Computed properties of Hf2Mo2C3 (C2/m)

The starting structure is a calculated one, made by putting other elements into a structure from the Materials Project or the Crystallography Open Database and relaxing it with the learned potential PET-OMat.

Method
r2SCAN: meta-GGA DFT (our DFT code), gave the structure
HSE06: hybrid DFT (our DFT code), at the r2SCAN geometry
PBEsol: plane-wave DFT (our DFT code), relaxed for itself
PET-OMat-S: machine-learned potential, relaxed for itself

Computing times, on virtual CPUs of a shared AMD EPYC server
Method | k-points | One run
r2SCAN (our DFT code) | 12×12×7 | 75 s on 2 CPUs
r2SCAN (VASP) | 12×12×7 | not given
PBEsol (our DFT code) | 12×12×7 | 1.9 min on 1 CPU
r2SCAN+rVV10 (our DFT code) | 12×12×7 | 94 s on 1 CPU
HSE06 (our DFT code) | 11×11×7 | 60 s on 12 CPUs
HSE12s (our DFT code) | 11×11×7 | 64 s on 12 CPUs
PET-OMat-S | n/a | under 1 s on 1 CPU
PBEsol+DMFT (w2dynamics) | 12×6×12 | not given
One run is the wall time to compute the 7-atom cell from scratch, at fixed geometry with those k-points, plus any analysis of its bands, orbitals and charges, which differs between methods. DMFT's k-points and times are for primitive cells, which can have fewer atoms, and one run covers its bands and all the iterations of its loop.

The formation energy's elemental references include diamond-cubic C. HSE06 tends to make a metal's bands too wide and its moments too large, so a GGA is often nearer to measurement. The density of states is a broadened average over interpolated bands, and can be 20% or more from the value at the Fermi level itself.

Structure
{"space_group": "C2/m (No. 12)", "abc_angstrom": [10.702, 3.181, 5.429], "angles": [90, 105.51, 90], "sites": [["C", "2a", 0, 0, 0], ["C", "4i", 0.2495, 0, 0.7505], ["Mo", "4i", 0.143, 0, 0.3516], ["Hf", "4i", 0.3821, 0, 0.146]]}

Stability
At 0 K, PBEsol finds no imaginary vibration at the zone centre.

Properties
Formation energy (eV/atom): r2SCAN gives −0.683, PBEsol gives −0.640, PET-OMat-S gives −0.630
Volume per atom (Å³): r2SCAN gives 12.72, PBEsol gives 12.47, PET-OMat-S gives 12.86
Bulk modulus (GPa): PBEsol gives 228, PET-OMat-S gives 218
Density of states at E_F (states/eV per atom): r2SCAN gives 0.40, HSE06 gives 0.33, PBEsol gives 0.41
Shear modulus (GPa): PBEsol gives 137, PET-OMat-S gives 137
Debye temperature from elasticity (K): PBEsol gives 500, PET-OMat-S gives 501
Highest phonon at Γ (cm⁻¹): PBEsol gives 725, PET-OMat-S gives 690

It has no band gap in r2SCAN, and the states at the Fermi level are mainly Mo d. It has none in HSE06 or HSE12s either. Dynamical mean-field theory (PBEsol+DMFT in w2dynamics; U = 3.2 eV and J = 0.53 eV on Mo d) describes the paramagnet at 600 K. Such results depend on U and J. The paramagnet is a Fermi liquid. It has a mass enhancement of 1.1 and no large unscreened d moment.